Computed properties of Fe8InGaAl6 (Fmmm)

This crystal was derived from Fe4GaAl3 (Pmmm) by replacing 50% of the Ga by In in an ordered pattern.

How was it computed?
The geometry is from PBEsol (VASP, 450 eV cutoff) under symmetry constraints. Single-point runs followed with MS1 (VASP). Values from the machine-learned potential PET-OMat-S follow a separate relaxation.

Computing times, on virtual CPUs of a shared Intel Xeon server
Method | k-points | One run
PBEsol (VASP) | 7×7×7 | not given
MS1 (VASP) | 7×7×7 | not given
PET-OMat-S | n/a | under 1 s on 1 CPU
PBEsol+DMFT (w2dynamics) | 8×8×8 | 11 min on 16 CPUs
One run is the wall time to compute the 16-atom cell from scratch, at fixed geometry with those k-points, plus any analysis of its bands, orbitals and charges, which differs between methods. DMFT's k-points and times are for primitive cells, which can have fewer atoms, and one run covers its bands and all the iterations of its loop.

MS1 is a meta-GGA “made simple”, with one fitted parameter. Bulk Fe8InGaAl6 was computed with parallel spins. At its relaxed geometry under PBEsol, one antiparallel start ends about 35 meV per magnetic atom higher, and no other order was tried. The k-mesh alone can make changes of about 3% in the density of states, so its trend here is hardly resolved.

Where are the atoms?
data_Fe8InGaAl6
_symmetry_space_group_name_H-M 'Fmmm'
_symmetry_Int_Tables_number 69
_cell_length_a 5.765
_cell_length_b 8.159
_cell_length_c 16.283
_cell_angle_alpha 90
_cell_angle_beta 90
_cell_angle_gamma 90
loop_
_atom_site_label
_atom_site_fract_x
_atom_site_fract_y
_atom_site_fract_z
Al1 0 0 0.2522
Al2 0 0.2522 0.1279
Fe1 0.25 0.25 0
Fe2 0.25 0.25 0.25
Fe3 0.2382 0 0.1274
In1 0 0 0.5
Ga1 0 0 0

What is known of its stability?
At 0 K, PET-OMat-S finds it unstable, with imaginary vibration in a supercell of 64 atoms (down to 35i cm⁻¹). Its PBEsol energy of mixing from Fe4GaAl3 and Fe4InAl3 in the Pmmm structure is +7 meV/atom.

What does the calculation predict?
Property | PBEsol | PET-OMat-S | MS1
Formation energy (eV/atom) | −0.220 | −0.168 | n/a
Spin moment per atom (μB) | 0.35 | n/a | 0.35
Volume per atom (Å³) | 11.97 | 12.43 | n/a
Bulk modulus (GPa) | n/a | 152 | n/a

It has no band gap in PBEsol, and the states at the Fermi level are mainly Fe d. Dynamical mean-field theory (PBEsol+DMFT in w2dynamics; U = 6.6 eV and J = 0.82 eV on Fe d) describes the paramagnet at 600 K. Such results depend on U and J. The paramagnet is a Fermi liquid. It has a mass enhancement of 1.8 and unscreened d moments of up to 0.8 μB.